Relaxed structures: GeSi2N4

The amount of C in GeSi2N4 was varied, by putting it in place of one N atom (site 1 of 4) in cells of 28 and 14 atoms. In each cell the atoms and the lattice relaxed.

GeSi2N4 (P21/m), relaxed in PBE (GPAW):
{"group": "P2_1/m", "cell": {"a": 7.813, "b": 2.994, "c": 7.85, "beta": 119.65}, "sites": [["Ge", "2e", 0.2313, 0.25, 0.8272], ["N", "2e", 0.0423, 0.75, 0.338], ["N", "2e", 0.3039, 0.75, 0.9835], ["N", "2e", 0.3323, 0.25, 0.3021], ["N", "2e", 0.3376, 0.25, 0.661], ["Si", "2e", 0.1797, 0.25, 0.4077], ["Si", "2e", 0.407, 0.75, 0.2379]]}

C substituting for N (site 1 of 4) in GeSi2N4 (P21/m), 6.25% C, spin-polarized, relaxed in PBE (GPAW):
28
Lattice="0 -5.9766 0 -3.8996 0 -6.8389 7.9142 2.9883 -0.0008" pbc="T T T"
N 1.475 -2.241 -6.551
N 1.534 0.747 -6.512
Si 1.488 -3.732 -5.6
Si 1.488 -0.751 -5.6
Ge -1.613 -3.736 -5.259
Ge -1.613 -0.747 -5.259
N -2.576 -2.241 -4.821
N -2.561 -5.23 -4.739
N 2.934 -3.719 -4.598
N 2.934 -0.764 -4.598
N 0.103 -3.732 -4.525
N 0.103 -0.751 -4.525
Si 3.737 -2.241 -4.066
Si 3.736 0.747 -4.134
Si 0.285 -3.735 -2.783
Si 0.285 -0.747 -2.783
N 1.1 -2.241 -2.285
N 3.916 -2.241 -2.307
N 1.057 0.747 -2.265
C 3.916 0.747 -2.314
N 6.616 -0.748 -2.053
N 6.616 2.242 -2.053
Ge 5.656 -2.241 -1.571
Ge 5.661 0.747 -1.545
Si 2.508 -2.241 -1.229
Si 2.461 0.747 -1.212
N 2.478 -3.731 -0.285
N 2.478 -0.752 -0.285

C substituting for N (site 1 of 4) in GeSi2N4 (P21/m), 12.5% C, spin-polarized, relaxed in PBE (GPAW):
14
Lattice="0 -2.9681 0 3.9354 0 6.8963 -7.9863 0 0.0005" pbc="T T T"
N -2.545 -2.226 0.316
Si -2.556 -0.742 1.252
Ge -5.664 -0.742 1.6
N -6.629 -2.226 2.079
N -1.084 -0.742 2.219
N -3.944 -0.742 2.338
Si -0.269 -2.226 2.723
Si -3.766 -0.742 4.088
N -2.964 -2.226 4.593
C -0.096 -2.226 4.568
N 2.657 -0.742 4.853
Ge 1.675 -2.226 5.339
Si -1.579 -2.226 5.68
N -1.591 -0.742 6.627
